Relaxed structures: NbNi2

Films of NbNi2 with (001) faces were cut to different thicknesses. Each has the bulk's composition, and bare surfaces. The in-plane lattice was held at the bulk's, and all atoms relaxed.

NbNi2 (I4/mmm), relaxed in MS1 (VASP):
{"group": "I4/mmm", "cell": {"a": 3.152, "c": 7.769}, "sites": [["Nb", "2a", 0, 0, 0], ["Ni", "4e", 0, 0, 0.3328]]}

The (001) surface of NbNi2 (I4/mmm), 3.9 Å film, relaxed in r2SCAN (our DFT code):
3
Lattice="3.1586 0 0 0 3.1586 0 0 0 15.6028" pbc="T T F"
Ni 0 0 6.476
Nb 1.579 1.579 7.801
Ni 0 0 9.127

The (001) surface of NbNi2 (I4/mmm), 3.9 Å film, relaxed in PBEsol (our DFT code):
3
Lattice="3.1428 0 0 0 3.1428 0 0 0 15.6028" pbc="T T F"
Ni 0 0 6.483
Nb 1.571 1.571 7.801
Ni 0 0 9.12

The (001) surface of NbNi2 (I4/mmm), 3.9 Å film, relaxed in MS1 (VASP):
3
Lattice="3.1517 0 0 0 3.1517 0 0 0 15.6028" pbc="T T F"
Ni 0 0 6.474
Nb 1.576 1.576 7.801
Ni 0 0 9.128

The (001) surface of NbNi2 (I4/mmm), 7.8 Å film, relaxed in r2SCAN (our DFT code):
6
Lattice="3.1586 0 0 0 3.1586 0 0 0 19.4937" pbc="T T F"
Ni 0 0 6.576
Nb 1.579 1.579 7.789
Ni 0 0 9.135
Ni 1.579 1.579 10.359
Nb 0 0 11.705
Ni 1.579 1.579 12.918

The (001) surface of NbNi2 (I4/mmm), 7.8 Å film, relaxed in PBEsol (our DFT code):
6
Lattice="3.1428 0 0 0 3.1428 0 0 0 19.4937" pbc="T T F"
Ni 0 0 6.585
Nb 1.571 1.571 7.796
Ni 0 0 9.138
Ni 1.571 1.571 10.356
Nb 0 0 11.697
Ni 1.571 1.571 12.908

The (001) surface of NbNi2 (I4/mmm), 7.8 Å film, relaxed in MS1 (VASP):
6
Lattice="3.1517 0 0 0 3.1517 0 0 0 19.4937" pbc="T T F"
Ni 0 0 6.576
Nb 1.576 1.576 7.797
Ni 0 0 9.139
Ni 1.576 1.576 10.354
Nb 0 0 11.697
Ni 1.576 1.576 12.918

The (001) surface of NbNi2 (I4/mmm), 11.7 Å film, relaxed in r2SCAN (our DFT code):
9
Lattice="3.1586 0 0 0 3.1586 0 0 0 23.3846" pbc="T T F"
Ni 0 0 6.556
Nb 1.579 1.579 7.784
Ni 0 0 9.115
Ni 1.579 1.579 10.374
Nb 0 0 11.692
Ni 1.579 1.579 13.011
Ni 0 0 14.27
Nb 1.579 1.579 15.601
Ni 0 0 16.829

The (001) surface of NbNi2 (I4/mmm), 11.7 Å film, relaxed in PBEsol (our DFT code):
9
Lattice="3.1428 0 0 0 3.1428 0 0 0 23.3846" pbc="T T F"
Ni 0 0 6.575
Nb 1.571 1.571 7.798
Ni 0 0 9.124
Ni 1.571 1.571 10.377
Nb 0 0 11.692
Ni 1.571 1.571 13.008
Ni 0 0 14.261
Nb 1.571 1.571 15.586
Ni 0 0 16.81

The (001) surface of NbNi2 (I4/mmm), 11.7 Å film, relaxed in MS1 (VASP):
9
Lattice="3.1517 0 0 0 3.1517 0 0 0 23.3846" pbc="T T F"
Ni 0 0 6.579
Nb 1.576 1.576 7.814
Ni 0 0 9.138
Ni 1.576 1.576 10.385
Nb 0 0 11.692
Ni 1.576 1.576 13
Ni 0 0 14.247
Nb 1.576 1.576 15.571
Ni 0 0 16.806

The (001) surface of NbNi2 (I4/mmm), 15.6 Å film, relaxed in r2SCAN (our DFT code):
12
Lattice="3.1586 0 0 0 3.1586 0 0 0 27.2755" pbc="T T F"
Ni 0 0 6.541
Nb 1.579 1.579 7.773
Ni 0 0 9.105
Ni 1.579 1.579 10.362
Nb 0 0 11.687
Ni 1.579 1.579 12.988
Ni 0 0 14.287
Nb 1.579 1.579 15.588
Ni 0 0 16.914
Ni 1.579 1.579 18.171
Nb 0 0 19.502
Ni 1.579 1.579 20.734

The (001) surface of NbNi2 (I4/mmm), 15.6 Å film, relaxed in PBEsol (our DFT code):
12
Lattice="3.1428 0 0 0 3.1428 0 0 0 27.2755" pbc="T T F"
Ni 0 0 6.57
Nb 1.571 1.571 7.796
Ni 0 0 9.123
Ni 1.571 1.571 10.373
Nb 0 0 11.695
Ni 1.571 1.571 12.992
Ni 0 0 14.283
Nb 1.571 1.571 15.58
Ni 0 0 16.902
Ni 1.571 1.571 18.153
Nb 0 0 19.479
Ni 1.571 1.571 20.705

The (001) surface of NbNi2 (I4/mmm), 15.6 Å film, relaxed in MS1 (VASP):
12
Lattice="3.1517 0 0 0 3.1517 0 0 0 27.2755" pbc="T T F"
Ni 0 0 6.54
Nb 1.576 1.576 7.783
Ni 0 0 9.108
Ni 1.576 1.576 10.366
Nb 0 0 11.69
Ni 1.576 1.576 12.993
Ni 0 0 14.283
Nb 1.576 1.576 15.585
Ni 0 0 16.91
Ni 1.576 1.576 18.167
Nb 0 0 19.492
Ni 1.576 1.576 20.736
